Relaxed structures: In5As3Sb2

Films of In5As3Sb2 with (11-20) faces were cut to different thicknesses. Each has the bulk's composition, and bare surfaces. Indices refer to the conventional cell of the ordered crystal (R3m). On the cubic axes of the simpler crystal in which As and Sb aren't told apart, (11-20) is of the type {110}. The in-plane lattice was held at the bulk's, and all atoms relaxed.

In5As3Sb2 (R3m), relaxed in PBEsol (Quantum ESPRESSO):
{"group": "R3m", "cell": {"a": 4.428, "c": 54.222}, "sites": [["As", "3a", 0, 0, 0.0013], ["As", "3a", 0, 0, 0.1998], ["As", "3a", 0, 0, 0.3983], ["In", "3a", 0, 0, 0.0501], ["In", "3a", 0, 0, 0.2484], ["In", "3a", 0, 0, 0.4469], ["In", "3a", 0, 0, 0.653], ["In", "3a", 0, 0, 0.8516], ["Sb", "3a", 0, 0, 0.601], ["Sb", "3a", 0, 0, 0.7996]]}

The (11-20) surface of In5As3Sb2 (R3m), 4.4 Å film, relaxed in PBEsol (Quantum ESPRESSO):
20
Lattice="18.2534 -0.0001 0 -1.0744 7.5948 0 0 0 15.2162" pbc="T T F"
Sb 10.051 5.524 6.049
Sb 2.515 6.976 6.045
As 14.358 0.981 6.304
As 6.815 2.453 6.305
As 17.516 3.919 6.323
In 12.044 0.27 7.31
In 4.503 1.725 7.305
In 15.199 3.243 7.344
In 7.635 4.756 7.282
In 0.09 6.228 7.27
In 8.173 0.958 7.935
In 0.628 2.431 7.946
In 11.507 4.068 7.906
In 3.966 5.522 7.911
In 14.661 7.041 7.872
As 18.053 0.122 8.893
As 13.821 4.778 8.912
As 6.278 6.25 8.912
Sb 10.588 1.727 9.168
Sb 3.052 3.178 9.171

The (11-20) surface of In5As3Sb2 (R3m), 6.6 Å film, relaxed in PBEsol (Quantum ESPRESSO):
30
Lattice="18.2534 -0.0001 0 -1.0744 7.5948 0 0 0 17.4324" pbc="T T F"
Sb 10.252 5.253 6.111
Sb 2.699 6.741 6.108
As 14.622 0.76 6.328
As 7.008 2.281 6.324
As 17.641 3.783 6.331
In 12.116 0.234 6.863
In 4.508 1.736 6.859
In 15.165 3.245 6.986
In 7.608 4.766 6.957
In 0.055 6.252 6.954
As 18.071 0.154 8.716
In 7.771 1.347 8.716
Sb 10.601 1.697 8.716
In 0.182 2.838 8.716
Sb 3.006 3.207 8.716
In 11.156 4.474 8.716
As 13.824 4.753 8.716
In 3.607 5.977 8.716
As 6.28 6.264 8.716
In 14.336 7.412 8.716
In 15.165 3.245 10.446
In 7.608 4.766 10.475
In 0.055 6.252 10.479
In 12.116 0.234 10.57
In 4.508 1.736 10.573
As 14.622 0.76 11.104
As 7.008 2.281 11.109
As 17.641 3.783 11.101
Sb 10.252 5.253 11.322
Sb 2.699 6.741 11.325

The (11-20) surface of In5As3Sb2 (R3m), 8.9 Å film, relaxed in PBEsol (Quantum ESPRESSO):
40
Lattice="18.2534 -0.0001 0 -1.0744 7.5948 0 0 0 19.6487" pbc="T T F"
Sb 10.243 5.286 5.988
Sb 2.63 6.785 5.982
As 14.583 0.789 6.338
As 7.014 2.274 6.343
As 17.67 3.78 6.368
In 12.119 0.178 6.994
In 4.548 1.664 6.985
In 7.704 4.711 7.089
In 0.101 6.213 7.11
In 15.244 3.201 7.164
In 3.717 5.844 8.421
In 11.282 4.355 8.452
In 7.846 1.239 8.632
In 0.316 2.732 8.627
In 14.381 7.328 8.604
As 18.086 0.099 8.814
Sb 10.645 1.646 8.841
As 13.889 4.702 8.82
As 6.33 6.191 8.773
Sb 3.107 3.135 8.851
As 14.427 0.904 10.829
As 17.549 3.897 10.835
Sb 10.108 5.443 10.807
Sb 2.57 6.932 10.798
As 6.867 2.393 10.876
In 14.918 3.53 11.044
In 7.308 5.037 11.016
In -0.221 6.53 11.021
In 11.819 0.557 11.196
In 4.254 2.046 11.228
In 0.638 2.415 12.538
In 14.706 6.998 12.484
In 8.241 0.914 12.56
In 11.582 3.975 12.655
In 4.011 5.461 12.663
As 14.046 4.586 13.311
As 6.477 6.072 13.305
As 17.133 7.577 13.281
Sb 10.78 1.489 13.661
Sb 3.167 2.988 13.667
